Relaxed structures: Pb2SnSSe2

In Pb2SnSSe2, every Sn atom was replaced by Mg, Ge or Cd. Each began in the structure of Pb2SnSSe2, and the atoms and the lattice relaxed within its symmetry.

Pb2SnSSe2 (Imm2), relaxed in r2SCAN (our DFT code):
{"group": "Imm2", "cell": {"a": 4.276, "b": 6.06, "c": 12.957}, "sites": [["Pb", "2a", 0, 0, 0.3285], ["Pb", "2a", 0, 0, 0.9866], ["S", "2b", 0, 0.5, 0.3354], ["Se", "2b", 0, 0.5, 0.0131], ["Se", "2b", 0, 0.5, 0.6698], ["Sn", "2a", 0, 0, 0.6666]]}

Pb2SnSSe2 (Imm2), relaxed in mBEEF (VASP):
{"group": "Imm2", "cell": {"a": 4.269, "b": 6.064, "c": 13.119}, "sites": [["Pb", "2a", 0, 0, 0.3252], ["Pb", "2a", 0, 0, 0.9839], ["S", "2b", 0, 0.5, 0.3395], ["Se", "2b", 0, 0.5, 0.0155], ["Se", "2b", 0, 0.5, 0.6728], ["Sn", "2a", 0, 0, 0.6631]]}

Pb2SnSSe2 (Imm2), relaxed in HISS (our DFT code):
{"group": "Imm2", "cell": {"a": 4.254, "b": 6.039, "c": 12.978}, "sites": [["Pb", "2a", 0, 0, 0.3268], ["Pb", "2a", 0, 0, 0.9851], ["S", "2b", 0, 0.5, 0.3379], ["Se", "2b", 0, 0.5, 0.0142], ["Se", "2b", 0, 0.5, 0.6713], ["Sn", "2a", 0, 0, 0.6645]]}

Pb2SnSSe2 (Imm2), relaxed in vdW-DF (SIESTA):
{"group": "Imm2", "cell": {"a": 4.403, "b": 6.236, "c": 13.335}, "sites": [["Pb", "2a", 0, 0, 0.3284], ["Pb", "2a", 0, 0, 0.9868], ["S", "2b", 0, 0.5, 0.3364], ["Se", "2b", 0, 0.5, 0.0116], ["Se", "2b", 0, 0.5, 0.6703], ["Sn", "2a", 0, 0, 0.6665]]}

Pb2MgSSe2 (Imm2), relaxed in mBEEF (VASP):
{"group": "Imm2", "cell": {"a": 4.083, "b": 5.959, "c": 12.606}, "sites": [["Mg", "2a", 0, 0, 0.6753], ["Pb", "2a", 0, 0, 0.3347], ["Pb", "2a", 0, 0, 0.9957], ["S", "2b", 0, 0.5, 0.3067], ["Se", "2b", 0, 0.5, 0.023], ["Se", "2b", 0, 0.5, 0.6647]]}

Pb2MgSSe2 (Imm2), relaxed in HISS (our DFT code):
{"group": "Imm2", "cell": {"a": 4.082, "b": 5.936, "c": 12.55}, "sites": [["Mg", "2a", 0, 0, 0.6755], ["Pb", "2a", 0, 0, 0.3345], ["Pb", "2a", 0, 0, 0.9947], ["S", "2b", 0, 0.5, 0.3086], ["Se", "2b", 0, 0.5, 0.0222], ["Se", "2b", 0, 0.5, 0.6645]]}

Pb2MgSSe2 (Imm2), relaxed in vdW-DF (SIESTA):
{"group": "Imm2", "cell": {"a": 4.207, "b": 6.11, "c": 12.91}, "sites": [["Mg", "2a", 0, 0, 0.6752], ["Pb", "2a", 0, 0, 0.335], ["Pb", "2a", 0, 0, 0.9931], ["S", "2b", 0, 0.5, 0.3081], ["Se", "2b", 0, 0.5, 0.0238], ["Se", "2b", 0, 0.5, 0.6648]]}

Pb2GeSSe2 (Imm2), unstable to distortion according to a learned potential, relaxed in PBEsol (our DFT code):
{"group": "Imm2", "cell": {"a": 4.117, "b": 5.855, "c": 12.554}, "sites": [["Ge", "2a", 0, 0, 0.6687], ["Pb", "2a", 0, 0, 0.3314], ["Pb", "2a", 0, 0, 0.9849], ["S", "2b", 0, 0.5, 0.3226], ["Se", "2b", 0, 0.5, 0.0251], ["Se", "2b", 0, 0.5, 0.6673]]}

Pb2GeSSe2 (Imm2), unstable to distortion according to a learned potential, relaxed in mBEEF (VASP):
{"group": "Imm2", "cell": {"a": 4.138, "b": 5.922, "c": 13.075}, "sites": [["Ge", "2a", 0, 0, 0.6632], ["Pb", "2a", 0, 0, 0.322], ["Pb", "2a", 0, 0, 0.9803], ["S", "2b", 0, 0.5, 0.3326], ["Se", "2b", 0, 0.5, 0.031], ["Se", "2b", 0, 0.5, 0.6709]]}

Pb2GeSSe2 (Imm2), unstable to distortion according to a learned potential, relaxed in HISS (our DFT code):
{"group": "Imm2", "cell": {"a": 4.124, "b": 5.914, "c": 13.02}, "sites": [["Ge", "2a", 0, 0, 0.6603], ["Pb", "2a", 0, 0, 0.3226], ["Pb", "2a", 0, 0, 0.981], ["S", "2b", 0, 0.5, 0.3345], ["Se", "2b", 0, 0.5, 0.0302], ["Se", "2b", 0, 0.5, 0.6714]]}

Pb2GeSSe2 (Imm2), unstable to distortion according to a learned potential, relaxed in vdW-DF (SIESTA):
{"group": "Imm2", "cell": {"a": 4.294, "b": 6.117, "c": 13.392}, "sites": [["Ge", "2a", 0, 0, 0.6604], ["Pb", "2a", 0, 0, 0.324], ["Pb", "2a", 0, 0, 0.9814], ["S", "2b", 0, 0.5, 0.3349], ["Se", "2b", 0, 0.5, 0.0275], ["Se", "2b", 0, 0.5, 0.6719]]}

Pb2CdSSe2 (Imm2), relaxed in PBEsol (our DFT code):
{"group": "Imm2", "cell": {"a": 4.131, "b": 5.947, "c": 12.413}, "sites": [["Cd", "2a", 0, 0, 0.6745], ["Pb", "2a", 0, 0, 0.3345], ["Pb", "2a", 0, 0, 0.9924], ["S", "2b", 0, 0.5, 0.3157], ["Se", "2b", 0, 0.5, 0.0188], ["Se", "2b", 0, 0.5, 0.6642]]}

Pb2CdSSe2 (Imm2), relaxed in mBEEF (VASP):
{"group": "Imm2", "cell": {"a": 4.18, "b": 6.039, "c": 12.618}, "sites": [["Cd", "2a", 0, 0, 0.6748], ["Pb", "2a", 0, 0, 0.3338], ["Pb", "2a", 0, 0, 0.9959], ["S", "2b", 0, 0.5, 0.3157], ["Se", "2b", 0, 0.5, 0.0156], ["Se", "2b", 0, 0.5, 0.6642]]}

Pb2CdSSe2 (Imm2), relaxed in HISS (our DFT code):
{"group": "Imm2", "cell": {"a": 4.152, "b": 5.995, "c": 12.544}, "sites": [["Cd", "2a", 0, 0, 0.675], ["Pb", "2a", 0, 0, 0.3336], ["Pb", "2a", 0, 0, 0.995], ["S", "2b", 0, 0.5, 0.3148], ["Se", "2b", 0, 0.5, 0.0174], ["Se", "2b", 0, 0.5, 0.6642]]}

Pb2CdSSe2 (Imm2), relaxed in vdW-DF (SIESTA):
{"group": "Imm2", "cell": {"a": 4.288, "b": 6.174, "c": 12.907}, "sites": [["Cd", "2a", 0, 0, 0.6755], ["Pb", "2a", 0, 0, 0.3341], ["Pb", "2a", 0, 0, 0.9933], ["S", "2b", 0, 0.5, 0.3159], ["Se", "2b", 0, 0.5, 0.017], ["Se", "2b", 0, 0.5, 0.6641]]}

Pb2GeSSe2 (Imm2), held on the lattice of Pb2SnSSe2, relaxed in r2SCAN (our DFT code):
{"group": "Imm2", "cell": {"a": 4.277, "b": 6.06, "c": 12.953}, "sites": [["Ge", "2a", 0, 0, 0.6586], ["Pb", "2a", 0, 0, 0.3226], ["Pb", "2a", 0, 0, 0.9807], ["S", "2b", 0, 0.5, 0.3362], ["Se", "2b", 0, 0.5, 0.0299], ["Se", "2b", 0, 0.5, 0.672]]}

Pb2GeSSe2 (Imm2), held on the lattice of Pb2SnSSe2, relaxed in PBEsol (our DFT code):
{"group": "Imm2", "cell": {"a": 4.224, "b": 5.984, "c": 12.694}, "sites": [["Ge", "2a", 0, 0, 0.6646], ["Pb", "2a", 0, 0, 0.3272], ["Pb", "2a", 0, 0, 0.9828], ["S", "2b", 0, 0.5, 0.3287], ["Se", "2b", 0, 0.5, 0.0272], ["Se", "2b", 0, 0.5, 0.6694]]}

Pb2GeSSe2 (Imm2), held on the lattice of Pb2SnSSe2, relaxed in mBEEF (VASP):
{"group": "Imm2", "cell": {"a": 4.267, "b": 6.064, "c": 13.124}, "sites": [["Ge", "2a", 0, 0, 0.6571], ["Pb", "2a", 0, 0, 0.3201], ["Pb", "2a", 0, 0, 0.9798], ["S", "2b", 0, 0.5, 0.3387], ["Se", "2b", 0, 0.5, 0.0309], ["Se", "2b", 0, 0.5, 0.6733]]}

Pb2GeSSe2 (Imm2), held on the lattice of Pb2SnSSe2, relaxed in HISS (our DFT code):
{"group": "Imm2", "cell": {"a": 4.254, "b": 6.04, "c": 12.97}, "sites": [["Ge", "2a", 0, 0, 0.6579], ["Pb", "2a", 0, 0, 0.3215], ["Pb", "2a", 0, 0, 0.9804], ["S", "2b", 0, 0.5, 0.3375], ["Se", "2b", 0, 0.5, 0.0302], ["Se", "2b", 0, 0.5, 0.6726]]}

Pb2GeSSe2 (Imm2), held on the lattice of Pb2SnSSe2, relaxed in vdW-DF (SIESTA):
{"group": "Imm2", "cell": {"a": 4.402, "b": 6.242, "c": 13.309}, "sites": [["Ge", "2a", 0, 0, 0.6586], ["Pb", "2a", 0, 0, 0.3233], ["Pb", "2a", 0, 0, 0.9812], ["S", "2b", 0, 0.5, 0.337], ["Se", "2b", 0, 0.5, 0.0273], ["Se", "2b", 0, 0.5, 0.6727]]}
